BaCaS4 (P2/c)

This crystal was modelled from SrO2 (C2/c) by replacing 50% of the Sr by Ca in an ordered pattern, then replacing O by S, then replacing Sr by Ba.

Method
HSE06: hybrid DFT (our DFT code), gave the structure
r2SCAN: meta-GGA DFT (our DFT code), relaxed for itself
MACE-MPA-0: machine-learned potential, relaxed for itself
r2SCAN+rVV10: meta-GGA DFT (our DFT code), relaxed for itself

Computing times, on virtual CPUs of a shared AMD EPYC server
Method | k-points | One run
HSE06 (our DFT code) | 6×4×4 | 98 s on 4 CPUs
r2SCAN (our DFT code) | 6×4×4 | 80 s on 1 CPU
r2SCAN+rVV10 (our DFT code) | 6×4×4 | 55 s on 2 CPUs
DD-r2SCANH (VASP) | 3×2×2 | not given
MACE-MPA-0 | n/a | under 1 s on 1 CPU
One run is the wall time to compute the 12-atom cell from scratch, at fixed geometry with those k-points, plus any analysis of its bands, orbitals and charges, which differs between methods. One run of DD-r2SCANH (VASP) leaves out the run for its permittivity.

The formation energy's elemental references include the S8 molecule.

Structure
{"space_group": "P2/c (No. 13)", "abc_angstrom": [8.952, 4.628, 8.743], "angles": [90, 117.88, 90], "sites": [["S", "4g", 0.226, 0.1328, 0.1366], ["S", "4g", 0.2305, 0.3709, 0.344], ["Ba", "2f", 0.5, 0.6388, 0.25], ["Ca", "2e", 0, 0.1376, 0.75]]}

Ba has 8 S at 3.14 to 3.23 Å; Ca has 8 S at 2.92 to 3.02 Å.

Stability
At 0 K, HSE06 finds no imaginary vibration at the zone centre.

Properties
Property | HSE06 | r2SCAN | MACE-MPA-0 | r2SCAN+rVV10
Band gap (eV) | 2.82 | 2.11 | n/a | 2.09
Formation energy (eV/atom) | −1.488 | −1.592 | −1.333 | −1.662
Volume per atom (Å³) | 26.69 | 26.63 | 27.01 | 26.14
Bulk modulus (GPa) | n/a | n/a | 38 | n/a
Harmonic-mean electron mass (m_e) | n/a | 0.728 | n/a | 0.697
Harmonic-mean hole mass (m_e) | n/a | 0.72 | n/a | 0.70
Shear modulus (GPa) | n/a | n/a | 12 | n/a

In HSE06 the gap is indirect.